Relaxed structures: NiSbS

Films of NiSbS with (001) faces were cut to different thicknesses. Each has the bulk's composition, and bare surfaces. The in-plane lattice was held at the bulk's, and all atoms relaxed.

The (001) surface of NiSbS (P213), 5.9 Å film, relaxed in PBEsol (VASP):
12
Lattice="5.8571 0 0 0 5.8571 0 0 0 17.4739" pbc="T T F"
Sb 3.706 3.777 6.525
S 4.995 0.799 6.702
Ni 0.001 2.714 7.335
Ni 3.091 0.097 7.622
S 2.166 2.194 7.778
Sb 0.745 5.062 7.798
Sb 5.112 2.134 9.676
S 3.691 5.123 9.696
Ni 2.767 3.026 9.852
Ni 5.856 5.642 10.139
S 0.862 3.727 10.772
Sb 2.151 0.848 10.949

The (001) surface of NiSbS (P213), 8.8 Å film, relaxed in PBEsol (VASP):
18
Lattice="5.8571 0 0 0 5.8571 0 0 0 20.4026" pbc="T T F"
Sb 3.748 3.967 6.49
S 5.044 0.969 6.691
Ni 0.055 2.912 7.337
Ni 3.103 0.288 7.59
S 2.226 2.386 7.846
Sb 0.751 5.238 7.851
Sb 5.103 2.166 9.539
S 3.7 5.127 9.526
Ni 2.822 3.081 10.095
Ni 5.751 5.705 10.307
Sb 2.174 0.763 10.863
S 0.771 3.659 10.877
S 5.155 0.542 12.557
Sb 3.679 3.547 12.551
Ni 0.174 2.641 12.813
Ni 2.984 0.017 13.066
S 2.115 1.96 13.712
Sb 0.82 4.819 13.913

The (001) surface of NiSbS (P213), 11.7 Å film, relaxed in PBEsol (VASP):
24
Lattice="5.8571 0 0 0 5.8571 0 0 0 23.3314" pbc="T T F"
Sb 3.756 3.857 6.466
S 5.085 0.846 6.644
Ni 0.079 2.816 7.308
Ni 3.13 0.187 7.549
S 2.248 2.278 7.83
Sb 0.773 5.146 7.855
Sb 5.083 2.087 9.495
S 3.679 5.06 9.532
Ni 2.806 2.975 10.092
Ni 5.758 5.633 10.309
Sb 2.183 0.684 10.94
S 0.736 3.573 10.945
S 5.121 0.645 12.386
Sb 3.674 3.613 12.391
Ni 0.099 2.704 13.022
Ni 3.051 0.046 13.239
S 2.179 2.132 13.799
Sb 0.774 5.015 13.836
Sb 5.084 2.218 15.476
S 3.609 5.206 15.502
Ni 2.727 3.116 15.783
Ni 5.778 5.744 16.024
S 0.773 3.774 16.688
Sb 2.101 0.929 16.865
